Relaxed structures: Ge5SiN8

In Ge5SiN8, every Si atom was replaced by Sn or Hf. Each began in the structure of Ge5SiN8, and the atoms and the lattice relaxed within its symmetry.

Ge5SnN8 (Pm), relaxed in PBE (VASP):
{"group": "Pm", "cell": {"a": 8.192, "b": 3.168, "c": 8.278, "beta": 119.27}, "sites": [["Ge", "1a", 0.4046, 0, 0.1692], ["Ge", "1a", 0.7623, 0, 0.5821], ["Ge", "1a", 0.8365, 0, 0.2467], ["Ge", "1b", 0.1637, 0.5, 0.7647], ["Ge", "1b", 0.2318, 0.5, 0.4048], ["N", "1a", 0.0244, 0, 0.7042], ["N", "1a", 0.2959, 0, 0.3248], ["N", "1a", 0.663, 0, 0.3277], ["N", "1a", 0.7036, 0, 0.9953], ["N", "1b", 0.3179, 0.5, 0.6586], ["N", "1b", 0.3339, 0.5, 0.0246], ["N", "1b", 0.6901, 0.5, 0.6451], ["N", "1b", 0.9749, 0.5, 0.3184], ["Sn", "1b", 0.5975, 0.5, 0.8338]]}
